Relaxed structures: YCoGa5

In YCoGa5, every Y atom was replaced by Sc, Lu or Hf. Each began in the structure of YCoGa5, and the atoms and the lattice relaxed within its symmetry.

ScCoGa5 (P4/mmm), relaxed in PBE (VASP):
{"group": "P4/mmm", "cell": {"a": 4.148, "c": 6.643}, "sites": [["Co", "1b", 0, 0, 0.5], ["Ga", "1c", 0.5, 0.5, 0], ["Ga", "4i", 0, 0.5, 0.3034], ["Sc", "1a", 0, 0, 0]]}

LuCoGa5 (P4/mmm), relaxed in PBE (VASP):
{"group": "P4/mmm", "cell": {"a": 4.197, "c": 6.752}, "sites": [["Co", "1b", 0, 0, 0.5], ["Ga", "1c", 0.5, 0.5, 0], ["Ga", "4i", 0, 0.5, 0.3082], ["Lu", "1a", 0, 0, 0]]}

HfCoGa5 (P4/mmm), relaxed in PBE (VASP):
{"group": "P4/mmm", "cell": {"a": 4.146, "c": 6.61}, "sites": [["Co", "1b", 0, 0, 0.5], ["Ga", "1c", 0.5, 0.5, 0], ["Ga", "4i", 0, 0.5, 0.3032], ["Hf", "1a", 0, 0, 0]]}

HfCoGa5 (P4/mmm), held on the lattice of YCoGa5, relaxed in PBE (VASP):
{"group": "P4/mmm", "cell": {"a": 4.23, "c": 6.835}, "sites": [["Co", "1b", 0, 0, 0.5], ["Ga", "1c", 0.5, 0.5, 0], ["Ga", "4i", 0, 0.5, 0.3046], ["Hf", "1a", 0, 0, 0]]}
